Crystal record: Zn4GeSb3 (Pm-3m)

This crystal was derived from Au4GeSb3 (Pm-3m) by replacing Au by Zn.

The geometry is from PBEsol (VASP, 500 eV cutoff) under symmetry constraints. Values from the hybrid HSE06 (VASP), the machine-learned potential PET-OMAD-S and r2SCAN (VASP) follow a separate relaxation.

Computing times, on virtual CPUs of a shared Intel Xeon server
Method | k-points | One run
PBEsol (VASP) | 7×7×7 | 82 s on 1 CPU
r2SCAN (VASP) | 7×7×7 | 2.4 min on 2 CPUs
MN12-SX (VASP) | 6×6×6 | 21 min on 16 CPUs
HSE06 (VASP) | 6×6×6 | 21 min on 16 CPUs
PET-OMAD-S | n/a | under 1 s on 1 CPU
One run is the wall time to compute the 8-atom cell from scratch, at fixed geometry with those k-points, plus any analysis of its bands, orbitals and charges, which differs between methods. MN12-SX (VASP) takes its exact exchange from every second k-point along each axis. HSE06 (VASP) takes its exact exchange from every second k-point along each axis.

A machine-learned potential finds that this structure, once disturbed, distorts and gains at least 62 meV per atom. PBEsol: This metal's phonons change too much with the k-mesh or smearing to give. HSE06 tends to make a metal's bands too wide and its moments too large, so a GGA is often nearer to measurement. The density of states is a broadened average over interpolated bands, and can be 20% or more from the value at the Fermi level itself.

Method | Formation energy (eV/atom) | Volume per atom (Å³) | Bulk modulus (GPa) | Density of states at E_F (states/eV per atom)
PBEsol | 0.162 | 20.75 | 68 | 0.44
HSE06 | 0.191 | 21.44 | n/a | 0.35
PET-OMAD-S | 0.184 | 20.88 | n/a | n/a
r2SCAN | 0.193 | 21.26 | n/a | 0.42

It has no band gap in PBEsol. It has none in MN12-SX or HSE06 either. With 9×9×9 k-points in place of 7×7×7, PBEsol gives a density of states at E_F of 0.48 states/eV per atom. GAM in the program VASP disagrees on the formation energy, giving 0.450 eV/atom.

At 0 K, PBEsol finds no imaginary vibration at the zone centre, though PET-OMAD-S finds it unstable, with imaginary vibration at the zone centre (down to 41i cm⁻¹). In PBEsol it is unstable against its elements.

data_Zn4GeSb3
_symmetry_space_group_name_H-M 'Pm-3m'
_symmetry_Int_Tables_number 221
_cell_length_a 5.496
_cell_length_b 5.496
_cell_length_c 5.496
_cell_angle_alpha 90
_cell_angle_beta 90
_cell_angle_gamma 90
loop_
_atom_site_label
_atom_site_fract_x
_atom_site_fract_y
_atom_site_fract_z
Ge1 0.5 0.5 0.5
Sb1 0 0 0.5
Zn1 0 0 0
Zn2 0 0.5 0.5